Relaxed structures: CoNiCu

In CoNiCu, every Co atom was replaced by Ru, Rh or Pt. Each began in the structure of CoNiCu, and the atoms and the lattice relaxed within its symmetry.

CoNiCu (I4mm), spin-polarized, relaxed in LDA (VASP):
{"group": "I4mm", "cell": {"a": 2.434, "c": 10.469}, "sites": [["Co", "2a", 0, 0, 0.3284], ["Cu", "2a", 0, 0, 0.0002], ["Ni", "2a", 0, 0, 0.6714]]}

CoNiCu (I4mm), spin-polarized, relaxed in SCAN (VASP):
{"group": "I4mm", "cell": {"a": 2.457, "c": 10.675}, "sites": [["Co", "2a", 0, 0, 0.3289], ["Cu", "2a", 0, 0, 0.0011], ["Ni", "2a", 0, 0, 0.67]]}

RhNiCu (I4mm), spin-polarized, relaxed in LDA (VASP) (doubtful):
{"group": "I4mm", "cell": {"a": 2.573, "c": 10.455}, "sites": [["Cu", "2a", 0, 0, 0.0065], ["Ni", "2a", 0, 0, 0.6648], ["Rh", "2a", 0, 0, 0.3288]]}

RhNiCu (I4mm), spin-polarized, relaxed in SCAN (VASP):
{"group": "I4mm", "cell": {"a": 2.619, "c": 10.441}, "sites": [["Cu", "2a", 0, 0, 0.006], ["Ni", "2a", 0, 0, 0.6654], ["Rh", "2a", 0, 0, 0.3285]]}

RhNiCu (I4mm), spin-polarized, relaxed in AM05 (SIESTA):
{"group": "I4mm", "cell": {"a": 2.6, "c": 10.509}, "sites": [["Cu", "2a", 0, 0, 0.0063], ["Ni", "2a", 0, 0, 0.6649], ["Rh", "2a", 0, 0, 0.3288]]}
